TiTaNbCo9 (Amm2)

The starting structure is that of TiCo3 (Pm-3m), with 1/3 of the Ti replaced by Nb and 1/3 of the Ti replaced by Ta in one ordered arrangement.

How was it computed?
PBE: plane-wave DFT, gave the structure
PET-OMat-S: machine-learned potential, relaxed for itself

Computing times, on virtual CPUs of a shared Intel Xeon (Granite Rapids) server
Method | k-points | One run
PBE | 8×6×6 | 2.4 min on 16 CPUs
r2SCAN | 8×6×6 | 5.2 min on 8 CPUs
PET-OMat-S | n/a | under 1 s on 1 CPU
One run is the wall time to compute the 12-atom cell from scratch, at fixed geometry with those k-points, plus any analysis of its bands, orbitals and charges, which differs between methods.

The density of states is a broadened average over interpolated bands, and can be 20% or more from the value at the Fermi level itself. The orbitals' densities at the program's own Fermi level add up to more than the PBE density of states. Two such values in three are over 10% too low, and some by half. The spins were started parallel, and another order may lie lower. A review of the runs doubts the density of states, as the average over energy may be far from the value at the Fermi level itself, and can even change the other way.

Where are the atoms?
The crystal is orthorhombic (Amm2). Its primitive cell in fractional coordinates:
a, b, c = 3.63, 8.12, 8.12 Å; α, β, γ = 36.87°, 90°, 90°
Ti 0 0.6667 0.6667
Co 0.5 0.1666 0.6668
Co 0.5 0.338 0.8313
Co 0 0.5011 0.5011
Co 0.5 0.5018 0.9954
Co 0.5 0.6668 0.1666
Co 0 0.8323 0.8323
Co 0.5 0.8313 0.338
Co 0.5 0.9954 0.5018
Co 0 0.1666 0.1666
Nb 0 0.0003 0.0003
Ta 0 0.333 0.333

What does the calculation predict?
Property | PBE | PET-OMat-S
Formation energy (eV/atom) | −0.216 | −0.220
Spin moment per atom (μB) | 0.47 | n/a
Volume per atom (Å³) | 11.97 | 11.84
Bulk modulus (GPa) | n/a | 212
Density of states within 0.4 eV of E_F (states/eV per atom) | 1.03 | n/a

It has no band gap in PBE, and the states at the Fermi level are mainly Co d.

What is known of its stability?
At 0 K, PET-OMat-S finds no imaginary vibration in a supercell of 24 atoms.